Relaxed structures: ZnBi2F8

In ZnBi2F8, every Zn atom was replaced by Mg, Cu or Hg. Each began in the structure of ZnBi2F8, and the atoms and the lattice relaxed within its symmetry.

ZnBi2F8 (C2/m), relaxed in r2SCAN+rVV10 (our DFT code):
{"group": "C2/m", "cell": {"a": 9.76, "b": 7.269, "c": 4.665, "beta": 109.56}, "sites": [["Bi", "4i", 0.1773, 0.5, 0.3568], ["F", "4i", 0.0903, 0.5, 0.8366], ["F", "4i", 0.1268, 0, 0.7509], ["F", "8j", 0.1437, 0.1888, 0.2588], ["Zn", "2a", 0, 0, 0]]}

ZnBi2F8 (C2/m), relaxed in WC (SIESTA):
{"group": "C2/m", "cell": {"a": 9.775, "b": 7.295, "c": 4.594, "beta": 109.0}, "sites": [["Bi", "4i", 0.177, 0.5, 0.3714], ["F", "4i", 0.087, 0.5, 0.8197], ["F", "4i", 0.1215, 0, 0.7373], ["F", "8j", 0.1488, 0.1872, 0.2535], ["Zn", "2a", 0, 0, 0]]}

MgBi2F8 (C2/m), relaxed in HSE06 (our DFT code):
{"group": "C2/m", "cell": {"a": 9.828, "b": 7.257, "c": 4.805, "beta": 110.69}, "sites": [["Bi", "4i", 0.1791, 0.5, 0.339], ["F", "4i", 0.0882, 0.5, 0.8455], ["F", "4i", 0.1303, 0, 0.7707], ["F", "8j", 0.1369, 0.1875, 0.2632], ["Mg", "2a", 0, 0, 0]]}

MgBi2F8 (C2/m), relaxed in PBEsol (our DFT code):
{"group": "C2/m", "cell": {"a": 9.778, "b": 7.26, "c": 4.701, "beta": 110.15}, "sites": [["Bi", "4i", 0.1782, 0.5, 0.3522], ["F", "4i", 0.088, 0.5, 0.8333], ["F", "4i", 0.1294, 0, 0.7644], ["F", "8j", 0.1392, 0.1867, 0.264], ["Mg", "2a", 0, 0, 0]]}

MgBi2F8 (C2/m), relaxed in r2SCAN (our DFT code):
{"group": "C2/m", "cell": {"a": 9.756, "b": 7.248, "c": 4.725, "beta": 110.08}, "sites": [["Bi", "4i", 0.1784, 0.5, 0.3497], ["F", "4i", 0.0899, 0.5, 0.8397], ["F", "4i", 0.1284, 0, 0.7632], ["F", "8j", 0.1381, 0.1869, 0.2612], ["Mg", "2a", 0, 0, 0]]}

MgBi2F8 (C2/m), relaxed in r2SCAN+rVV10 (our DFT code):
{"group": "C2/m", "cell": {"a": 9.698, "b": 7.22, "c": 4.68, "beta": 109.75}, "sites": [["Bi", "4i", 0.178, 0.5, 0.3544], ["F", "4i", 0.0909, 0.5, 0.8375], ["F", "4i", 0.1271, 0, 0.758], ["F", "8j", 0.1391, 0.187, 0.259], ["Mg", "2a", 0, 0, 0]]}

CuBi2F8 (C2/m), spin-polarized, unstable to distortion according to a learned potential, relaxed in HSE06 (our DFT code) (doubtful: two programs disagree under PBEsol):
{"group": "C2/m", "cell": {"a": 9.772, "b": 7.331, "c": 4.702, "beta": 108.93}, "sites": [["Bi", "4i", 0.1791, 0.5, 0.349], ["Cu", "2a", 0, 0, 0], ["F", "4i", 0.088, 0.5, 0.8334], ["F", "4i", 0.1247, 0, 0.7687], ["F", "8j", 0.1446, 0.1897, 0.2729]]}

CuBi2F8 (C2/m), spin-polarized, unstable to distortion according to a learned potential, relaxed in PBEsol (our DFT code) (doubtful: two programs disagree under PBEsol):
{"group": "C2/m", "cell": {"a": 9.687, "b": 7.31, "c": 4.621, "beta": 108.04}, "sites": [["Bi", "4i", 0.1792, 0.5, 0.3676], ["Cu", "2a", 0, 0, 0], ["F", "4i", 0.0866, 0.5, 0.8133], ["F", "4i", 0.1206, 0, 0.7576], ["F", "8j", 0.149, 0.1872, 0.2701]]}

CuBi2F8 (C2/m), spin-polarized, unstable to distortion according to a learned potential, relaxed in r2SCAN (our DFT code) (doubtful: two programs disagree under PBEsol):
{"group": "C2/m", "cell": {"a": 9.701, "b": 7.312, "c": 4.632, "beta": 108.21}, "sites": [["Bi", "4i", 0.1792, 0.5, 0.3626], ["Cu", "2a", 0, 0, 0], ["F", "4i", 0.0885, 0.5, 0.8218], ["F", "4i", 0.1207, 0, 0.7574], ["F", "8j", 0.1477, 0.1881, 0.2681]]}

CuBi2F8 (C2/m), spin-polarized, unstable to distortion according to a learned potential, relaxed in r2SCAN+rVV10 (our DFT code):
{"group": "C2/m", "cell": {"a": 9.657, "b": 7.276, "c": 4.602, "beta": 107.97}, "sites": [["Bi", "4i", 0.1789, 0.5, 0.3653], ["Cu", "2a", 0, 0, 0], ["F", "4i", 0.089, 0.5, 0.8205], ["F", "4i", 0.119, 0, 0.7516], ["F", "8j", 0.149, 0.1881, 0.2646]]}

HgBi2F8 (C2/m), relaxed in PBEsol (our DFT code):
{"group": "C2/m", "cell": {"a": 10.531, "b": 7.414, "c": 4.611, "beta": 109.83}, "sites": [["Bi", "4i", 0.1738, 0.5, 0.3585], ["F", "4i", 0.083, 0.5, 0.8343], ["F", "4i", 0.1344, 0, 0.7], ["F", "8j", 0.1698, 0.1976, 0.2393], ["Hg", "2a", 0, 0, 0]]}

HgBi2F8 (C2/m), relaxed in r2SCAN+rVV10 (our DFT code):
{"group": "C2/m", "cell": {"a": 10.51, "b": 7.316, "c": 4.536, "beta": 109.17}, "sites": [["Bi", "4i", 0.1742, 0.5, 0.3636], ["F", "4i", 0.0838, 0.5, 0.8319], ["F", "4i", 0.1305, 0, 0.6834], ["F", "8j", 0.1745, 0.1973, 0.2285], ["Hg", "2a", 0, 0, 0]]}

HgBi2F8 (C2/m), relaxed in WC (SIESTA) (doubtful: it relaxed to a cell whose proportions differ from the given one's by over 8%):
{"group": "C2/m", "cell": {"a": 10.552, "b": 7.242, "c": 4.413, "beta": 108.3}, "sites": [["Bi", "4i", 0.1749, 0.5, 0.377], ["F", "4i", 0.0763, 0.5, 0.8108], ["F", "4i", 0.1218, 0, 0.6567], ["F", "8j", 0.1815, 0.1943, 0.2148], ["Hg", "2a", 0, 0, 0]]}
